Trigonal MoPb2S4Se2 from first principles

MoPb2S4Se2 was modelled from MoSn2S4Se2 (P-3m1; itself made from SnS2 by substitution) by replacing Sn by Pb.

The geometry is from r2SCAN+rVV10 (VASP, 450 eV cutoff) under symmetry constraints. Values from rev-vdW-DF2 (VASP) follow a separate relaxation.

Computing times, on virtual CPUs of a shared Intel Xeon server
Method | k-points | One run
r2SCAN+rVV10 (VASP) | 9×9×2 | not given
rev-vdW-DF2 (VASP) | 9×9×2 | not given
MS1 (VASP) | 9×9×2 | not given
SCAN (VASP) | 9×9×2 | not given
PBEsol+DMFT (w2dynamics) | 12×12×2 | 8.7 min on 8 CPUs
One run is the wall time to compute the 9-atom cell from scratch, at fixed geometry with those k-points, plus any analysis of its bands, orbitals and charges, which differs between methods. DMFT's k-points and times are for primitive cells, which can have fewer atoms, and one run covers its bands and all the iterations of its loop.

A machine-learned potential finds that this structure, once disturbed, distorts and gains at least 192 meV per atom. The formation energy's elemental references include the S8 molecule. The density of states is a broadened average over interpolated bands, and can be 20% or more from the value at the Fermi level itself.

The crystal is trigonal (P-3m1). Its primitive cell in POSCAR format:
MoPb2S4Se2
1.0
3.5129 0 0
-1.7564 3.0422 0
0 0 19.9702
S Se Mo Pb
4 2 1 2
Direct
0.3333 0.6667 0.2887
0.6667 0.3333 0.4294
0.3333 0.6667 0.5706
0.6667 0.3333 0.7113
0.3333 0.6667 0.9549
0.6667 0.3333 0.0451
0 0 0.5
0 0 0.7932
0 0 0.2068

Property | r2SCAN+rVV10 | rev-vdW-DF2
Formation energy (eV/atom) | −0.172 | −0.173
Volume per atom (Å³) | 23.71 | 22.57
Density of states at E_F (states/eV per atom) | 0.48 | 0.60

It has no band gap in r2SCAN+rVV10, and the states at the Fermi level are mainly Mo d and Se p. With 13×13×3 k-points in place of 9×9×2, r2SCAN+rVV10 gives a density of states at E_F of 0.52 states/eV per atom. The hybrid HSE06 in the program VASP has no result, as it failed a test of convergence. Dynamical mean-field theory (PBEsol+DMFT in w2dynamics; U = 3.2 eV and J = 0.53 eV on Mo d; a static U of 3 eV on S p and 3 eV on Se p) describes the paramagnet at 600 K. Such results depend on U and J, and some true Mott insulators stay metals. The paramagnet is a Fermi liquid. It has a mass enhancement of 1.2 and no large unscreened d moment.